Relaxed structures: Na2Nb2Se3Te

In Na2Nb2Se3Te, a fraction x of the Nb atoms was replaced by Ta. Every composition used one cell of 16 atoms with 4 of these sites, and the atoms and the lattice relaxed.

Na2Nb2Se3Te (Cm), relaxed in PBEsol (VASP):
{"group": "Cm", "cell": {"a": 6.182, "b": 3.57, "c": 15.27, "beta": 90.0}, "sites": [["Na", "2a", 0.0003, 0, 0.9781], ["Na", "2a", 0.4997, 0.5, 0.4945], ["Nb", "2a", 0.0001, 0, 0.7377], ["Nb", "2a", 0.4999, 0.5, 0.2547], ["Se", "2a", 0.1667, 0.5, 0.6318], ["Se", "2a", 0.1668, 0.5, 0.8437], ["Se", "2a", 0.3332, 0, 0.3599], ["Te", "2a", 0.3333, 0, 0.1346]]}

Na2Ta2Se3Te (Cm), relaxed in PBEsol (VASP):
{"group": "Cm", "cell": {"a": 6.155, "b": 3.555, "c": 15.325, "beta": 90.0}, "sites": [["Na", "2a", 0.0004, 0, 0.0217], ["Na", "2a", 0.4996, 0.5, 0.5053], ["Se", "2a", 0.1667, 0.5, 0.368], ["Se", "2a", 0.1668, 0.5, 0.1565], ["Se", "2a", 0.3332, 0, 0.6402], ["Ta", "2a", 0.0001, 0, 0.2622], ["Ta", "2a", 0.4999, 0.5, 0.7455], ["Te", "2a", 0.3333, 0, 0.8655]]}
